Crystal record: Zn4SeTe3 (R3m)

The starting structure is that of ZnTe (F-43m), with 1/4 of the Te replaced by Se in one ordered arrangement.

We optimised the atoms and lattice with plane-wave PBE in VASP, keeping the symmetry. For comparison we relaxed it with the machine-learned potential PET-MAD-S 1.6.

Computing times, on virtual CPUs of a shared server
Method | k-points | One run
PBE (VASP) | 7×7×7 | 4.7 min on 1 CPU
PET-MAD-S 1.6 | n/a | under 1 s on 1 CPU
One run is the wall time to compute the 8-atom cell from scratch, at fixed geometry with those k-points, plus any analysis of its bands, orbitals and charges, which differs between methods.

Spin-orbit coupling is left out of the properties listed below, though the crystal holds Te.

Property | PBE | PET-MAD-S 1.6
Band gap (eV) | 0.60 | n/a
Formation energy (eV/atom) | −0.507 | −0.645
Volume per atom (Å³) | 28.03 | 27.07
Bulk modulus (GPa) | n/a | 50
Harmonic-mean electron mass (m_e) | 0.081 | n/a
Harmonic-mean hole mass (m_e) | 0.18 | n/a

In PBE the gap is direct; the valence edge is mainly Te p.

At 0 K, PET-MAD-S 1.6 finds no imaginary vibration in a supercell of 32 atoms.

data_Zn4SeTe3
_symmetry_space_group_name_H-M 'R3m'
_symmetry_Int_Tables_number 160
_cell_length_a 4.299
_cell_length_b 4.299
_cell_length_c 42.032
_cell_angle_alpha 90
_cell_angle_beta 90
_cell_angle_gamma 120
loop_
_atom_site_label
_atom_site_fract_x
_atom_site_fract_y
_atom_site_fract_z
Zn1 0 0 0.6239
Zn2 0 0 0.8715
Zn3 0 0 0.1285
Zn4 0 0 0.3762
Se1 0 0 0.1877
Te1 0 0 0.9352
Te2 0 0 0.4396
Te3 0 0 0.6874